Relaxed structures: VNbO4

In VNbO4, the spins of the V atoms were started parallel, alternating in sign from one plane of V to the next, or absent. Indices refer to the conventional cell of the ordered crystal (P21/m). The atoms, the lattice and the sizes of the moments relaxed in each state.

VNbO4 (Pmma), spins ferromagnetic, relaxed in PBEsol (Quantum ESPRESSO):
{"group": "Pmma", "cell": {"a": 3.894, "b": 6.13, "c": 8.837}, "sites": [["Nb", "2e", 0.25, 0, 0.8495], ["O", "2e", 0.25, 0, 0.0843], ["O", "2f", 0.25, 0.5, 0.4137], ["O", "4k", 0.25, 0.245, 0.7332], ["V", "2f", 0.25, 0.5, 0.6206]]}

VNbO4 (started in Pmma), spins alternating (010) planes, relaxed in PBEsol (Quantum ESPRESSO):
{"group": "Pm", "cell": {"a": 6.231, "b": 3.908, "c": 8.287, "beta": 90.01}, "sites": [["Nb", "1a", 0.9998, 0, 0.1593], ["Nb", "1b", 0.0002, 0.5, 0.8407], ["O", "1a", 0.2411, 0, 0.2835], ["O", "1a", 0.5, 0, 0.6099], ["O", "1a", 0.7586, 0, 0.2834], ["O", "1a", 0.9999, 0, 0.9099], ["O", "1b", 0.2417, 0.5, 0.7169], ["O", "1b", 0.4997, 0.5, 0.3901], ["O", "1b", 0.7591, 0.5, 0.7162], ["O", "1b", 0.9998, 0.5, 0.0901], ["V", "1a", 0.4999, 0, 0.3921], ["V", "1b", 0.5001, 0.5, 0.6079]]}

VNbO4 (started in Pmma), no spin, relaxed in PBEsol (Quantum ESPRESSO):
{"group": "P2_1/m", "cell": {"a": 6.212, "b": 3.893, "c": 8.304, "beta": 90.0}, "sites": [["Nb", "2e", 0.0001, 0.25, 0.841], ["O", "2e", 0, 0.75, 0.9093], ["O", "2e", 0.2406, 0.75, 0.2843], ["O", "2e", 0.2413, 0.25, 0.7161], ["O", "2e", 0.4998, 0.25, 0.3888], ["V", "2e", 0.4998, 0.75, 0.3934]]}
